Mn4Co4Si3Sn (Pm)

The starting structure is that of Mn4Co4Si3Ge (Pm), with Ge replaced by Sn.

Method
VASP relaxed the atoms and the lattice in PBE, with PBE PAW potentials (Si, Mn_pv, Co, Sn_d), a 520 eV cutoff, Gaussian smearing of 0.1 eV and 5×7×4 k-points along the computed cell's own vectors. The spins are collinear and spin–orbit coupling is left out, so no moment has an orbital part. An atom's moment is the part within a sphere round it, so the atoms' moments needn't add up to the cell's. In a test, such moments on V to Ni lay typically 0.2 to 0.4 μB from measured ordered moments. In a test, a search of spin orders like the one below ended with antiparallel spins for three in four known antiferromagnets, and with parallel ones for seven in eight ferromagnets.

Computing times, on virtual CPUs of a shared Intel Xeon server
Method | k-points | Work | Runs | Total CPU time
PBE (VASP) | 5×7×4 | 1 cell of 12 atoms, relaxed | 6 | 4.5 h
A total includes any relaxation, mostly from another method's geometry, and further runs for band edges, spin states, other properties or references, whose cells and meshes can differ.

The PBE formation energy is against the pure elements, each relaxed by the same method, and has no fitted corrections. In a test on known compounds, such values lay typically 0.05 eV per atom from measured enthalpies, and over 0.18 in one case of ten. It doesn't show whether the crystal is stable against other compounds.

Structure
The crystal is monoclinic (Pm). Its 12-atom cell in extended XYZ format, in Å:
12
Lattice="5.7991 0 -0.1012 0 3.7524 0 -0.1586 0 7.0979" pbc="T T T"
Si 1.402 0 6.228
Si 4.264 0 4.372
Si 4.295 1.876 0.727
Mn 3.214 0 2.029
Mn 0.118 0 1.148
Mn 2.696 1.876 5.013
Mn 5.521 1.876 5.691
Co 3.67 0 6.575
Co 0.659 0 4.138
Co 2.034 1.876 0.291
Co 4.61 1.876 3.076
Sn 1.36 1.876 2.693

Spin moments in μB, in the same order of atoms:
PBE: −0.09 −0.10 −0.10 3.08 3.02 3.03 3.05 0.72 0.46 0.67 0.80 −0.11

Results
Net spin moment of the 12-atom cell: PBE gives 14.41 μB
Formation energy: PBE gives −0.274 eV/atom
Volume: PBE gives 12.87 Å³ per atom

In PBE the state given has parallel spins, and no gap or one of under 0.1 eV. Its spins started with sizes of 4 μB on Mn and 2.5 μB on Co. The crystal was first relaxed from a start with parallel spins, and two other patterns of signs were then tried at that geometry. The first state is the one given. The nearest other had antiparallel spins that cancel, and lay 36 meV per atom of Co or Mn above it. An order that wasn't tried may lie lower. The relaxation kept the symmetry of the atoms and their starting spins. Any distortions of under 0.02 Å were then averaged out.